Crystal record: Ge5C3 (R3m)

This crystal was built from Ge5Si3 (R3m; itself made from Ge by substitution) by replacing Si by C.

Our DFT code relaxed the cell in r2SCAN, with our DFT code's soft PAW datasets, plane waves to 500 eV, Gaussian smearing of 0.1 eV. A copy was also relaxed with the hybrid HSE06 (our DFT code) and PBEsol (our DFT code).

Computing times, on virtual CPUs of a shared AMD EPYC server
Method | k-points | One run
r2SCAN (our DFT code) | 11×11×11 | 2.5 min on 1 CPU
PBEsol (our DFT code) | 11×11×11 | 73 s on 1 CPU
TPSS (VASP) | 11×11×11 | not given
MS0 (VASP) | 11×11×11 | not given
HSE06 (our DFT code) | 10×10×10 | 57 s on 16 CPUs
HISS (our DFT code) | 10×10×10 | 44 s on 16 CPUs
One run is the wall time to compute the 8-atom cell from scratch, at fixed geometry with those k-points, plus any analysis of its bands, orbitals and charges, which differs between methods.

An atom moved by 1.2 Å as the cell relaxed, so its bonds may not be those that it was built with. The cell's proportions changed by 31% as it relaxed. The formation energy's elemental references include diamond-cubic C. HSE06 tends to make a metal's bands too wide and its moments too large, so a GGA is often nearer to measurement. The density of states is a broadened average over interpolated bands, and can be 20% or more from the value at the Fermi level itself.

The crystal is trigonal (R3m). Its primitive cell in extended XYZ format, in Å:
8
Lattice="1.5928 0 2.7588 3.1856 0 0 -1.5928 13.9071 0.9196" pbc="T T T"
C 1.593 0.591 2.759
C 3.186 4.44 1.839
C 1.593 7.1 2.759
Ge 1.593 1.277 0.92
Ge 1.593 3.762 0.92
Ge 3.186 6.43 1.839
Ge 1.593 9.09 2.759
Ge 1.593 12.508 0.92

At 0 K, r2SCAN finds no imaginary vibration at the zone centre, though the machine-learned potential MACE-MPA-0 finds it unstable, with imaginary vibration in a supercell of 32 atoms (down to 117i cm⁻¹). In r2SCAN it is unstable against its elements.

Property | r2SCAN | HSE06 | PBEsol
Formation energy (eV/atom) | 0.477 | 0.514 | 0.474
Volume per atom (Å³) | 15.28 | 15.22 | 14.86
Bulk modulus (GPa) | n/a | 72 | n/a
Density of states at E_F (states/eV per atom) | 0.14 | 0.12 | 0.18
Shear modulus (GPa) | n/a | 31 | n/a
Highest phonon at Γ (cm⁻¹) | 736 | 755 | 712

It has no band gap in r2SCAN. It has none in HSE06 or HISS either.